Cubic V3Co20B6 from first principles

The starting structure is Materials Project mp-1193521.

VASP relaxed the atoms and the lattice in PBE, with PBE PAW potentials (B, V_pv, Co), a 520 eV cutoff, Gaussian smearing of 0.1 eV and 5×5×5 k-points along the computed cell's own vectors. The spins are collinear and spin–orbit coupling is left out, so no moment has an orbital part. An atom's moment is the part within a sphere round it, so the atoms' moments needn't add up to the cell's. In a test, such moments on V to Ni lay typically 0.2 to 0.4 μB from measured ordered moments.

Computing times, on virtual CPUs of a shared Intel Xeon server
Method | k-points | Work | Runs | Total CPU time
PBE (VASP) | 5×5×5 | 1 cell of 29 atoms, relaxed | 2 | 58 min
A total includes any relaxation, mostly from another method's geometry, and further runs for band edges, spin states, other properties or references, whose cells and meshes can differ.

The PBE formation energy is against the pure elements, each relaxed by the same method, and has no fitted corrections. In a test on known compounds, such values lay typically 0.05 eV per atom from measured enthalpies, and over 0.18 in one case of ten. It doesn't show whether the crystal is stable against other compounds.

The crystal is cubic, Fm-3m (No. 225), with a = 10.398 Å. These and the sites are of the conventional cell, and the computed one has 29 atoms.

Element | Site | Position | Spin moment in PBE (μB)
B | 24e | 0, 0, 0.2735 | −0.05
V | 4a | 0, 0, 0 | −0.74
V | 8c | 1/4, 1/4, 1/4 | −0.40
Co | 32f | 0.1197, 0.1197, 0.3803 | 0.39
Co | 48h | 0, 0.1696, 0.1696 | 0.98

Property | Method and value
Net spin moment of the 29-atom cell | PBE gives 12.77 μB
Formation energy | PBE gives −0.275 eV/atom
Volume | PBE gives 9.69 Å³ per atom

In PBE the state given has antiparallel spins that don't cancel, and no gap or one of under 0.1 eV. Its spins started with sizes of 2.5 μB on V and 2.5 μB on Co. The crystal was relaxed from a start with parallel spins. No other order was tried, so the true one is left open. The relaxation kept the symmetry of the atoms and their starting spins. Any distortions of under 0.02 Å were then averaged out.